Relaxed structures: Hf3InN4

In Hf3InN4, one Hf atom in 24 was replaced by Sc or Zr. All runs used one cell of 64 atoms, in which the atoms and the lattice relaxed.

Sc substituting for Hf in Hf3InN4 (Pm-3m), 1 in 24, relaxed in PBEsol:
{"group": "P4/mmm", "cell": {"a": 9.117, "c": 9.114}, "sites": [["Hf", "1b", 0, 0, 0.5], ["Hf", "1c", 0.5, 0.5, 0], ["Hf", "1d", 0.5, 0.5, 0.5], ["Hf", "2e", 0, 0.5, 0.5], ["Hf", "2f", 0, 0.5, 0], ["Hf", "8s", 0, 0.2501, 0.2498], ["Hf", "8t", 0.2505, 0.5, 0.2495], ["In", "4j", 0.2483, 0.2483, 0], ["In", "4k", 0.2504, 0.2504, 0.5], ["N", "2g", 0, 0, 0.2492], ["N", "2h", 0.5, 0.5, 0.2495], ["N", "4i", 0, 0.5, 0.2499], ["N", "4l", 0, 0.2514, 0], ["N", "4m", 0, 0.25, 0.5], ["N", "4n", 0.2502, 0.5, 0], ["N", "4o", 0.2498, 0.5, 0.5], ["N", "8r", 0.25, 0.25, 0.25], ["Sc", "1a", 0, 0, 0]]}

Zr substituting for Hf in Hf3InN4 (Pm-3m), 1 in 24, relaxed in PBEsol:
{"group": "P4/mmm", "cell": {"a": 9.122, "c": 9.122}, "sites": [["Hf", "1b", 0, 0, 0.5], ["Hf", "1c", 0.5, 0.5, 0], ["Hf", "1d", 0.5, 0.5, 0.5], ["Hf", "2e", 0, 0.5, 0.5], ["Hf", "2f", 0, 0.5, 0], ["Hf", "8s", 0, 0.2493, 0.2493], ["Hf", "8t", 0.2503, 0.5, 0.25], ["In", "4j", 0.2497, 0.2497, 0], ["In", "4k", 0.2498, 0.2498, 0.5], ["N", "2g", 0, 0, 0.254], ["N", "2h", 0.5, 0.5, 0.2505], ["N", "4i", 0, 0.5, 0.2493], ["N", "4l", 0, 0.2534, 0], ["N", "4m", 0, 0.2495, 0.5], ["N", "4n", 0.2501, 0.5, 0], ["N", "4o", 0.25, 0.5, 0.5], ["N", "8r", 0.25, 0.25, 0.2501], ["Zr", "1a", 0, 0, 0]]}
